Relaxed structures: TaNbRu2

Biaxial strain was applied to TaNbRu2 in the (001) plane. Positive strain is tensile. The atoms and the rest of the lattice relaxed, so that the only stress is the imposed one.

TaNbRu2 (P4/mmm), relaxed in LAK (VASP):
{"group": "P4/mmm", "cell": {"a": 3.101, "c": 6.92}, "sites": [["Nb", "1a", 0, 0, 0], ["Ru", "2h", 0.5, 0.5, 0.2728], ["Ta", "1b", 0, 0, 0.5]]}

TaNbRu2 (P4/mmm), -1.2% biaxial strain in the (001) plane, relaxed in PBE (Quantum ESPRESSO):
{"group": "P4/mmm", "cell": {"a": 3.028, "c": 6.956}, "sites": [["Nb", "1a", 0, 0, 0], ["Ru", "2h", 0.5, 0.5, 0.2684], ["Ta", "1b", 0, 0, 0.5]]}

TaNbRu2 (P4/mmm), -2.4% biaxial strain in the (001) plane, relaxed in PBE (Quantum ESPRESSO):
{"group": "P4/mmm", "cell": {"a": 2.991, "c": 7.057}, "sites": [["Nb", "1a", 0, 0, 0], ["Ru", "2h", 0.5, 0.5, 0.2675], ["Ta", "1b", 0, 0, 0.5]]}

TaNbRu2 (P4/mmm), -3.6% biaxial strain in the (001) plane, relaxed in PBE (Quantum ESPRESSO):
{"group": "P4/mmm", "cell": {"a": 2.954, "c": 7.146}, "sites": [["Nb", "1a", 0, 0, 0], ["Ru", "2h", 0.5, 0.5, 0.2663], ["Ta", "1b", 0, 0, 0.5]]}

TaNbRu2 (P4/mmm), -3.6% biaxial strain in the (001) plane, relaxed in AM05 (VASP):
{"group": "P4/mmm", "cell": {"a": 2.921, "c": 7.05}, "sites": [["Nb", "1a", 0, 0, 0], ["Ru", "2h", 0.5, 0.5, 0.2652], ["Ta", "1b", 0, 0, 0.5]]}

TaNbRu2 (P4/mmm), -3.6% biaxial strain in the (001) plane, relaxed in LAK (VASP):
{"group": "P4/mmm", "cell": {"a": 2.989, "c": 7.195}, "sites": [["Nb", "1a", 0, 0, 0], ["Ru", "2h", 0.5, 0.5, 0.273], ["Ta", "1b", 0, 0, 0.5]]}

TaNbRu2 (P4/mmm), -3.6% biaxial strain in the (001) plane, other dimensions held, relaxed in PBE (Quantum ESPRESSO):
{"group": "P4/mmm", "cell": {"a": 2.954, "c": 6.855}, "sites": [["Nb", "1a", 0, 0, 0], ["Ru", "2h", 0.5, 0.5, 0.2644], ["Ta", "1b", 0, 0, 0.5]]}
